Hf2TiCu3Ga3 (Amm2)

Hf2TiCu3Ga3 was built from HfRhGa (P-62m) by replacing Rh by Cu, then replacing 33.3% of the Hf by Ti in an ordered pattern.

We optimised the atoms and lattice with plane-wave r2SCAN in our DFT code, keeping the symmetry. For comparison we relaxed it with the hybrid HSE06 (our DFT code) and PBEsol (our DFT code).

Computing times, on virtual CPUs of a shared AMD EPYC server
Method | k-points | One run
r2SCAN (our DFT code) | 5×5×8 | 1.8 min on 1 CPU
r2SCAN (VASP) | 5×5×8 | not given
PBEsol (our DFT code) | 5×5×8 | 76 s on 1 CPU
OFR2 (VASP) | 5×5×8 | not given
r2SCAN+SOC (our DFT code) | 5×5×8 | 1.8 min on 2 CPUs
HSE06 (our DFT code) | 5×5×8 | 2.1 min on 6 CPUs
One run is the wall time to compute the 9-atom cell from scratch, at fixed geometry with those k-points, plus any analysis of its bands, orbitals and charges, which differs between methods.

HSE06 tends to make a metal's bands too wide and its moments too large, so a GGA is often nearer to measurement. The density of states is a broadened average over interpolated bands, and can be 20% or more from the value at the Fermi level itself.

The crystal is orthorhombic (Amm2). Its primitive cell in JSON:
{"lattice_angstrom": [[6.3945, -0.0254, 0.0], [-3.2192, 5.5759, 0.0], [0.0, 0.0, 3.8794]], "species": ["Ga", "Ga", "Ga", "Cu", "Cu", "Cu", "Ti", "Hf", "Hf"], "fractional": [[0.0, 0.2526, 0.5], [0.249, 0.9983, 0.5], [0.751, 0.7493, 0.5], [0.0, 0.9913, 0.0], [0.6731, 0.3388, 0.5], [0.3269, 0.6657, 0.5], [0.0, 0.5771, 0.0], [0.5783, 0.0026, 0.0], [0.4217, 0.4243, 0.0]]}

Formation energy (eV/atom): r2SCAN gives −0.393, HSE06 gives −0.363, PBEsol gives −0.387
Volume per atom (Å³): r2SCAN gives 15.33, HSE06 gives 15.57, PBEsol gives 15.10
Density of states within 0.4 eV of E_F (states/eV per atom): r2SCAN gives 0.38, HSE06 gives 0.26, PBEsol gives 0.45

It has no band gap in r2SCAN, and the states at the Fermi level are mainly Hf d and Ti d. It has none in HSE06 either.

At 0 K, the machine-learned potential PET-OMat-S finds no imaginary vibration in a supercell of 72 atoms. Its r2SCAN energy of mixing from HfCuGa and TiCuGa in the P-62m structure is +3 meV/atom.